Relaxed structures: TiReTe4

In TiReTe4 at 4 GPa, every Ti atom was replaced by Sn, Ta or W. Each began in the structure of TiReTe4, and the atoms and the lattice relaxed at 4 GPa within its symmetry.

TiReTe4 (P-6m2), at 4 GPa, relaxed in rev-vdW-DF2 (VASP):
{"group": "P-6m2", "cell": {"a": 3.599, "c": 12.935}, "sites": [["Re", "1c", "1/3", "2/3", 0], ["Te", "2g", 0, 0, 0.1324], ["Te", "2h", "1/3", "2/3", 0.362], ["Ti", "1b", 0, 0, 0.5]]}

SnReTe4 (P-6m2), at 4 GPa, relaxed in rev-vdW-DF2 (VASP):
{"group": "P-6m2", "cell": {"a": 3.532, "c": 14.048}, "sites": [["Re", "1c", "1/3", "2/3", 0], ["Sn", "1b", 0, 0, 0.5], ["Te", "2g", 0, 0, 0.1258], ["Te", "2h", "1/3", "2/3", 0.3329]]}

TaReTe4 (P-6m2), at 4 GPa, relaxed in rev-vdW-DF2 (VASP):
{"group": "P-6m2", "cell": {"a": 3.577, "c": 13.01}, "sites": [["Re", "1c", "1/3", "2/3", 0], ["Ta", "1b", 0, 0, 0.5], ["Te", "2g", 0, 0, 0.1327], ["Te", "2h", "1/3", "2/3", 0.3581]]}

WReTe4 (P-6m2), at 4 GPa, relaxed in rev-vdW-DF2 (VASP):
{"group": "P-6m2", "cell": {"a": 3.495, "c": 13.309}, "sites": [["Re", "1c", "1/3", "2/3", 0], ["Te", "2g", 0, 0, 0.1333], ["Te", "2h", "1/3", "2/3", 0.3628], ["W", "1b", 0, 0, 0.5]]}
